Relaxed structures from a DFT study of F on O's site in Sc2O3 (Ia-3)

They can include metastable forms and reference structures, such as a clean host or a free molecule. Learned potentials proposed many of the starting structures, and made any amorphous part.

A periodic cell (FO47Sc32, charge +1), relaxed in DD-RSH-CAM:
80
Lattice="0 0 -9.8336 0 9.8336 0 9.8336 0 0" pbc="T T T"
Sc 7.362 2.098 -9.829
Sc 0.006 4.933 -9.82
Sc 2.465 7.71 -9.824
Sc 4.927 9.83 -9.831
O 3.525 1.29 -8.906
O 6.3 3.616 -8.898
O 1.386 6.212 -8.889
O 8.452 8.54 -8.898
O 6.21 0.94 -8.459
O 8.895 1.377 -8.544
O 0.945 3.528 -8.543
O 3.624 3.97 -8.456
O 5.861 6.296 -8.544
O 3.973 8.448 -8.546
O 1.293 8.898 -8.45
O 8.542 5.858 -8.45
Sc 4.923 2.467 -7.744
Sc 0.002 7.361 -7.743
Sc 2.113 4.918 -7.378
Sc 7.024 4.912 -7.378
Sc 2.813 9.823 -7.39
Sc 7.713 9.831 -7.395
Sc 9.832 2.46 -7.027
Sc 4.914 7.368 -7.033
O 1.306 0.943 -6.256
O 8.543 3.964 -6.29
O 3.622 5.86 -6.3
O 6.209 8.886 -6.303
O 3.985 1.391 -6.228
O 5.859 3.53 -6.217
O 0.943 6.304 -6.212
O 8.889 8.434 -6.225
O 8.463 1.274 -5.858
O 1.391 3.617 -5.862
O 6.301 6.21 -5.864
O 3.53 8.543 -5.865
Sc 2.553 2.141 -5.004
Sc 9.791 9.744 -5.002
Sc 7.365 2.799 -4.923
Sc 0.005 4.924 -4.92
Sc 4.926 4.923 -4.924
Sc 2.465 7.024 -4.921
Sc 7.357 7.714 -4.918
Sc 4.922 9.82 -4.926
O 6.281 1.286 -3.976
O 3.542 3.629 -3.987
O 8.448 6.205 -3.974
O 1.381 8.582 -3.968
O 3.563 0.96 -3.561
F 0.905 1.421 -3.644
O 8.917 3.507 -3.613
O 3.979 6.302 -3.626
O 5.857 8.449 -3.629
O 8.548 8.899 -3.553
O 6.222 3.97 -3.539
O 1.295 5.877 -3.536
Sc 4.917 2.465 -2.814
Sc 9.831 7.37 -2.803
Sc 2.812 4.929 -2.46
Sc 7.72 4.93 -2.461
Sc 7.021 9.832 -2.462
Sc 2.162 9.769 -2.412
Sc 4.93 7.36 -2.108
Sc 9.775 2.527 -2.03
O 8.54 0.956 -1.392
O 1.284 3.985 -1.382
O 6.213 5.855 -1.389
O 3.631 8.886 -1.388
O 5.853 1.379 -1.301
O 3.968 3.535 -1.305
O 8.891 6.301 -1.294
O 0.956 8.441 -1.289
O 1.382 1.296 -1.019
O 8.449 3.627 -0.932
O 3.539 6.211 -0.944
O 6.302 8.538 -0.947
Sc 2.464 2.813 -0.009
Sc 4.917 4.916 -0.002
Sc 7.374 7.022 -0.003
Sc 9.828 9.827 -0.005

A periodic cell (FO47Sc32, charge -1), relaxed in DD-RSH-CAM:
80
Lattice="0 0 -9.8336 0 9.8336 0 9.8336 0 0" pbc="T T T"
Sc 0 4.9 -9.825
O 3.545 1.268 -8.93
O 6.329 3.591 -8.947
O 1.389 6.201 -8.898
O 8.463 8.517 -8.933
O 8.904 1.351 -8.584
O 0.947 3.496 -8.56
O 5.874 6.267 -8.579
O 3.99 8.438 -8.564
O 6.23 0.91 -8.506
O 3.643 3.947 -8.497
O 8.549 5.851 -8.456
O 1.302 8.887 -8.465
Sc 4.937 2.434 -7.765
Sc 0.027 7.333 -7.754
Sc 2.821 0.002 -7.379
Sc 2.129 4.901 -7.409
Sc 7.058 4.872 -7.41
Sc 7.716 9.797 -7.437
Sc 0.017 2.423 -7.065
Sc 4.932 7.347 -7.07
O 1.292 0.914 -6.259
O 4.027 1.349 -6.268
O 5.898 3.511 -6.267
O 8.572 3.898 -6.329
O 3.656 5.844 -6.348
O 8.874 8.379 -6.263
O 6.216 8.861 -6.337
O 0.984 6.273 -6.228
O 1.428 3.593 -5.986
O 8.453 1.218 -5.903
O 6.34 6.185 -5.919
O 3.541 8.516 -5.897
Sc 7.386 2.769 -4.961
Sc 4.971 4.91 -4.956
Sc 9.8 9.682 -5.05
Sc 4.899 9.818 -4.965
Sc 2.478 7.003 -4.947
Sc 7.364 7.665 -4.935
Sc 2.412 2.22 -4.84
Sc 0.128 4.765 -4.832
O 3.72 3.574 -4.133
O 6.286 1.254 -4.015
O 8.462 6.161 -3.976
O 1.397 8.539 -4.008
O 8.825 3.458 -3.651
O 3.98 6.248 -3.671
O 5.854 8.407 -3.66
O 3.558 0.922 -3.566
F 0.754 1.165 -3.644
O 6.242 3.949 -3.567
O 8.537 8.845 -3.598
O 1.304 5.924 -3.547
Sc 4.939 2.433 -2.865
Sc 0 7.341 -2.836
Sc 2.706 4.7 -2.632
Sc 7.727 4.887 -2.494
Sc 7.035 9.801 -2.492
Sc 2.157 9.744 -2.442
Sc 0.154 2.613 -2.182
Sc 4.901 7.297 -2.142
O 8.541 0.881 -1.417
O 3.977 3.489 -1.362
O 6.222 5.827 -1.422
O 3.632 8.86 -1.413
O 5.871 1.347 -1.338
O 1.323 4.061 -1.25
O 8.891 6.29 -1.308
O 0.966 8.42 -1.314
O 1.415 1.289 -1.043
O 8.495 3.615 -0.98
O 6.299 8.502 -0.977
O 3.571 6.209 -0.922
Sc 7.415 2.08 -0.073
Sc 4.911 4.894 -0.062
Sc 0.002 9.825 -0.06
Sc 2.478 2.803 -0.027
Sc 7.38 7 -0.032
Sc 2.483 7.682 -0.012
Sc 4.936 9.808 -0.031

A periodic cell (FO47Sc32, net moment 1 μB), relaxed in DD-RSH-CAM:
80
Lattice="0 0 -9.8336 0 9.8336 0 9.8336 0 0" pbc="T T T"
Sc 7.357 2.103 -9.831
Sc 0.006 4.954 -9.803
Sc 7.392 7.029 -9.816
Sc 2.461 7.721 -9.829
Sc 4.912 9.83 -9.819
O 3.518 1.288 -8.904
O 6.297 3.619 -8.897
O 1.405 6.224 -8.877
O 8.465 8.554 -8.904
O 8.887 1.389 -8.563
O 6.202 0.944 -8.462
O 0.942 3.533 -8.546
O 3.622 3.969 -8.462
O 5.866 6.295 -8.541
O 3.966 8.433 -8.533
O 1.3 8.944 -8.536
O 8.545 5.86 -8.44
Sc 4.908 2.456 -7.744
Sc 0.07 7.431 -7.688
Sc 2.102 4.909 -7.372
Sc 7.031 4.917 -7.374
Sc 7.699 9.828 -7.39
Sc 2.764 9.761 -7.329
Sc 9.828 2.453 -7.025
Sc 4.922 7.374 -7.021
O 1.316 1.011 -6.279
O 8.535 3.953 -6.288
O 3.61 5.869 -6.316
O 6.197 8.901 -6.301
O 3.988 1.385 -6.219
O 5.855 3.525 -6.216
O 0.901 6.216 -6.215
O 8.783 8.392 -6.243
O 8.461 1.258 -5.894
O 1.394 3.617 -5.852
O 6.294 6.205 -5.861
O 3.604 8.539 -5.828
Sc 0.072 9.643 -5.101
Sc 2.554 2.148 -5.005
Sc 2.399 7.073 -4.988
Sc 7.379 2.78 -4.929
Sc 0.001 4.902 -4.913
Sc 4.912 4.938 -4.922
Sc 7.356 7.711 -4.911
Sc 4.932 9.823 -4.919
O 6.293 1.292 -3.969
O 3.544 3.636 -3.988
O 8.439 6.185 -3.966
O 1.411 8.582 -3.898
F 0.934 1.426 -3.654
O 8.908 3.49 -3.608
O 3.978 6.311 -3.627
O 5.862 8.458 -3.615
O 8.555 8.862 -3.557
O 3.575 0.971 -3.549
O 6.218 3.97 -3.539
O 1.285 5.882 -3.546
Sc 4.918 2.467 -2.808
Sc 9.829 7.377 -2.795
Sc 2.808 4.947 -2.479
Sc 7.717 4.925 -2.462
Sc 7.038 9.827 -2.472
Sc 2.163 9.78 -2.409
Sc 4.929 7.363 -2.112
Sc 9.779 2.528 -2.033
O 8.536 0.967 -1.404
O 1.284 3.998 -1.382
O 6.218 5.858 -1.384
O 3.633 8.888 -1.383
O 5.85 1.378 -1.297
O 3.968 3.545 -1.306
O 8.89 6.302 -1.289
O 0.952 8.441 -1.289
O 1.377 1.31 -1.028
O 8.451 3.634 -0.926
O 3.541 6.214 -0.95
O 6.307 8.541 -0.942
Sc 2.463 2.809 -0.008
Sc 4.918 4.921 -0.002
Sc 9.825 9.832 -0.022
